Relaxed structures: Ga4Br7

In Ga4Br7, every Br atom was replaced by Cl or I. Each began in the structure of Ga4Br7, and the atoms and the lattice relaxed within its symmetry.

Ga4Br7 (R-3m), unstable to distortion according to a learned potential, relaxed in PBEsol (VASP):
{"group": "R-3m", "cell": {"a": 7.225, "c": 43.956}, "sites": [["Br", "6c", 0, 0, 0.3469], ["Br", "18h", 0.0056, 0.5028, 0.1328], ["Br", "18h", 0.0159, 0.508, 0.6087], ["Ga", "3a", 0, 0, 0], ["Ga", "3b", 0, 0, 0.5], ["Ga", "6c", 0, 0, 0.1553], ["Ga", "6c", 0, 0, 0.294], ["Ga", "6c", 0, 0, 0.4165]]}

Ga4Cl7 (R-3m), unstable to distortion according to a learned potential, relaxed in PBEsol (VASP):
{"group": "R-3m", "cell": {"a": 6.829, "c": 42.186}, "sites": [["Cl", "6c", 0, 0, 0.3446], ["Cl", "18h", 0.0093, 0.5046, 0.1339], ["Cl", "18h", 0.0122, 0.5061, 0.6084], ["Ga", "3a", 0, 0, 0], ["Ga", "3b", 0, 0, 0.5], ["Ga", "6c", 0, 0, 0.1535], ["Ga", "6c", 0, 0, 0.293], ["Ga", "6c", 0, 0, 0.4162]]}

Ga4I7 (R-3m), unstable to distortion according to a learned potential, relaxed in PBEsol (VASP):
{"group": "R-3m", "cell": {"a": 7.852, "c": 46.506}, "sites": [["Ga", "3a", 0, 0, 0], ["Ga", "3b", 0, 0, 0.5], ["Ga", "6c", 0, 0, 0.1584], ["Ga", "6c", 0, 0, 0.2957], ["Ga", "6c", 0, 0, 0.4176], ["I", "6c", 0, 0, 0.3503], ["I", "18h", 0.0029, 0.5014, 0.1313], ["I", "18h", 0.0183, 0.5092, 0.6098]]}

Ga4I7 (R-3m), held on the lattice of Ga4Br7, relaxed in r2SCAN (VASP):
{"group": "R-3m", "cell": {"a": 7.364, "c": 44.969}, "sites": [["Ga", "3a", 0, 0, 0], ["Ga", "3b", 0, 0, 0.5], ["Ga", "6c", 0, 0, 0.1505], ["Ga", "6c", 0, 0, 0.295], ["Ga", "6c", 0, 0, 0.418], ["I", "6c", 0, 0, 0.3504], ["I", "18h", 0.0093, 0.5047, 0.8685], ["I", "18h", 0.0244, 0.5122, 0.6065]]}

Ga4I7 (R-3m), held on the lattice of Ga4Br7, relaxed in PBEsol (VASP):
{"group": "R-3m", "cell": {"a": 7.23, "c": 43.992}, "sites": [["Ga", "3a", 0, 0, 0], ["Ga", "3b", 0, 0, 0.5], ["Ga", "6c", 0, 0, 0.1478], ["Ga", "6c", 0, 0, 0.2953], ["Ga", "6c", 0, 0, 0.4186], ["I", "6c", 0, 0, 0.3517], ["I", "18h", 0.014, 0.507, 0.8687], ["I", "18h", 0.028, 0.514, 0.6057]]}
